Relaxed structures: CuInO2

In CuInO2, one Cu atom in 7 was replaced by Mn, Pd or Au. All runs used one cell of 28 atoms, in which the atoms and the lattice relaxed.

CuInO2 (R-3m), relaxed in BEEF-vdW (VASP):
{"group": "R-3m", "cell": {"a": 3.37, "c": 17.668}, "sites": [["Cu", "3a", 0, 0, 0], ["In", "3b", 0, 0, 0.5], ["O", "6c", 0, 0, 0.1059]]}

Mn substituting for Cu in CuInO2 (R-3m), 1 in 7, spin-polarized, relaxed in r2SCAN (VASP):
{"group": "R-3", "cell": {"a": 8.777, "c": 17.556}, "sites": [["Cu", "18f", 0.0576, 0.2505, 0.6663], ["In", "3b", 0, 0, 0.5], ["In", "18f", 0.0476, 0.2394, 0.1703], ["Mn", "3a", 0, 0, 0], ["O", "6c", 0, 0, 0.1083], ["O", "18f", 0.0491, 0.2416, 0.7711], ["O", "18f", 0.0525, 0.2405, 0.5614]]}

Mn substituting for Cu in CuInO2 (R-3m), 1 in 7, spin-polarized, relaxed in PBEsol (VASP):
{"group": "R-3", "cell": {"a": 8.766, "c": 17.481}, "sites": [["Cu", "18f", 0.0588, 0.2531, 0.6663], ["In", "3b", 0, 0, 0.5], ["In", "18f", 0.0476, 0.2393, 0.1704], ["Mn", "3a", 0, 0, 0], ["O", "6c", 0, 0, 0.1076], ["O", "18f", 0.0493, 0.2419, 0.7708], ["O", "18f", 0.0529, 0.2409, 0.5617]]}

Mn substituting for Cu in CuInO2 (R-3m), 1 in 7, spin-polarized, relaxed in BEEF-vdW (VASP):
{"group": "R-3", "cell": {"a": 8.94, "c": 17.828}, "sites": [["Cu", "18f", 0.0553, 0.808, 0.6664], ["In", "3b", 0, 0, 0.5], ["In", "18f", 0.0476, 0.8079, 0.1699], ["Mn", "3a", 0, 0, 0], ["O", "6c", 0, 0, 0.107], ["O", "18f", 0.0488, 0.8084, 0.7716], ["O", "18f", 0.052, 0.8116, 0.5613]]}

Pd substituting for Cu in CuInO2 (R-3m), 1 in 7, spin-polarized, relaxed in r2SCAN (VASP):
{"group": "R-3", "cell": {"a": 8.723, "c": 17.592}, "sites": [["Cu", "18f", 0.0645, 0.8007, 0.6653], ["In", "3b", 0, 0, 0.5], ["In", "18f", 0.0477, 0.8095, 0.1718], ["O", "6c", 0, 0, 0.1155], ["O", "18f", 0.0508, 0.8038, 0.7696], ["O", "18f", 0.0527, 0.8118, 0.5608], ["Pd", "3a", 0, 0, 0]]}

Pd substituting for Cu in CuInO2 (R-3m), 1 in 7, spin-polarized, relaxed in PBEsol (VASP):
{"group": "R-3", "cell": {"a": 8.707, "c": 17.521}, "sites": [["Cu", "18f", 0.0645, 0.4663, 0.332], ["In", "3b", 0, 0, 0.5], ["In", "18f", 0.0477, 0.2382, 0.172], ["O", "6c", 0, 0, 0.1146], ["O", "18f", 0.0511, 0.2471, 0.7694], ["O", "18f", 0.0536, 0.2415, 0.5611], ["Pd", "3a", 0, 0, 0]]}

Pd substituting for Cu in CuInO2 (R-3m), 1 in 7, spin-polarized, relaxed in BEEF-vdW (VASP):
{"group": "R-3", "cell": {"a": 8.886, "c": 17.87}, "sites": [["Cu", "18f", 0.059, 0.2554, 0.6656], ["In", "3b", 0, 0, 0.5], ["In", "18f", 0.0476, 0.2383, 0.1707], ["O", "6c", 0, 0, 0.1152], ["O", "18f", 0.05, 0.245, 0.7703], ["O", "18f", 0.051, 0.24, 0.5606], ["Pd", "3a", 0, 0, 0]]}

Au substituting for Cu in CuInO2 (R-3m), 1 in 7, relaxed in r2SCAN (VASP):
{"group": "R-3", "cell": {"a": 8.759, "c": 17.557}, "sites": [["Au", "3a", 0, 0, 0], ["Cu", "18f", 0.0552, 0.2479, 0.666], ["In", "3b", 0, 0, 0.5], ["In", "18f", 0.0476, 0.2399, 0.1713], ["O", "6c", 0, 0, 0.1144], ["O", "18f", 0.049, 0.2434, 0.7709], ["O", "18f", 0.0526, 0.2398, 0.5609]]}

Au substituting for Cu in CuInO2 (R-3m), 1 in 7, relaxed in PBEsol (VASP):
{"group": "R-3", "cell": {"a": 8.75, "c": 17.482}, "sites": [["Au", "3a", 0, 0, 0], ["Cu", "18f", 0.0566, 0.8065, 0.6659], ["In", "3b", 0, 0, 0.5], ["In", "18f", 0.0476, 0.8077, 0.1717], ["O", "6c", 0, 0, 0.1142], ["O", "18f", 0.0492, 0.8053, 0.7706], ["O", "18f", 0.0531, 0.813, 0.5611]]}

Au substituting for Cu in CuInO2 (R-3m), 1 in 7, relaxed in BEEF-vdW (VASP):
{"group": "R-3", "cell": {"a": 8.918, "c": 17.84}, "sites": [["Au", "3a", 0, 0, 0], ["Cu", "18f", 0.0521, 0.2442, 0.6661], ["In", "3b", 0, 0, 0.5], ["In", "18f", 0.0475, 0.2399, 0.1706], ["O", "6c", 0, 0, 0.1142], ["O", "18f", 0.0485, 0.2423, 0.7713], ["O", "18f", 0.0513, 0.2392, 0.5607]]}
